Relaxed structures: MoReSe4

In MoReSe4 at 2 GPa, every Mo atom was replaced by Ta or W. Each began in the structure of MoReSe4, and the atoms and the lattice relaxed at 2 GPa within its symmetry.

TaReSe4 (P-6m2), at 2 GPa, relaxed in PBE+D3(BJ) (VASP):
{"group": "P-6m2", "cell": {"a": 3.353, "c": 12.066}, "sites": [["Re", "1c", "1/3", "2/3", 0], ["Se", "2g", 0, 0, 0.1331], ["Se", "2h", "1/3", "2/3", 0.3592], ["Ta", "1b", 0, 0, 0.5]]}

WReSe4 (P-6m2), at 2 GPa, relaxed in PBE+D3(BJ) (VASP):
{"group": "P-6m2", "cell": {"a": 3.234, "c": 12.505}, "sites": [["Re", "1c", "1/3", "2/3", 0], ["Se", "2g", 0, 0, 0.1357], ["Se", "2h", "1/3", "2/3", 0.3639], ["W", "1b", 0, 0, 0.5]]}
